Crystal record: Zn3CuSe4 (P-43m)

Zn3CuSe4 was derived from ZnO (F-43m) by replacing 25% of the Zn by Cu in an ordered pattern, then replacing O by Se.

We optimised the atoms and lattice with plane-wave PBEsol in VASP, keeping the symmetry. We then ran the hybrid HSE06 (VASP) on the result. For comparison we relaxed it with the machine-learned potential SevenNet-0 and mBEEF (VASP).

Computing times, on virtual CPUs of a shared Intel Xeon server
Method | k-points | One run
PBEsol (VASP) | 7×7×7 | not given
mBEEF (VASP) | 7×7×7 | not given
r2SCAN (GPAW) | 7×7×7 | 11 min on 8 CPUs
HSE06 (VASP) | 6×6×6 | not given
SevenNet-0 | n/a | under 1 s on 1 CPU
One run is the wall time to compute the 8-atom cell from scratch, at fixed geometry with those k-points, plus any analysis of its bands, orbitals and charges, which differs between methods. HSE06 (VASP) takes its exact exchange from every second k-point along each axis.

HSE06 tends to make a metal's bands too wide and its moments too large, so a GGA is often nearer to measurement. mBEEF is a meta-GGA that was fitted to molecules, solids and adsorption together. The density of states is a broadened average over interpolated bands, and can be 20% or more from the value at the Fermi level itself. A review of the runs doubts the density of states, as the average over energy may be far from the value at the Fermi level itself, and can even change the other way.

The crystal is cubic, P-43m (No. 215), with a = 5.581 Å. Its sites are Se 4e (0.245, 0.245, 0.245); Cu 1a (0, 0, 0); Zn 3c (0, 1/2, 1/2).

Formation energy (eV/atom): PBEsol gives −0.489, SevenNet-0 gives −0.561, mBEEF gives −0.535
Volume per atom (Å³): PBEsol gives 21.73, SevenNet-0 gives 23.06, mBEEF gives 22.57
Bulk modulus (GPa): PBEsol gives 67, SevenNet-0 gives 59
Density of states at E_F (states/eV per atom): PBEsol gives 0.56, HSE06 gives 0.40, mBEEF gives 0.66
Shear modulus (GPa): PBEsol gives 21, SevenNet-0 gives 17
Debye temperature from elasticity (K): PBEsol gives 233, SevenNet-0 gives 211
Highest phonon at Γ (cm⁻¹): PBEsol gives 219, SevenNet-0 gives 199

It has no band gap in PBEsol, and the states at the Fermi level are mainly Se p and Cu d. It has none in HSE06 either.

At 0 K, PBEsol finds no imaginary vibration at the zone centre.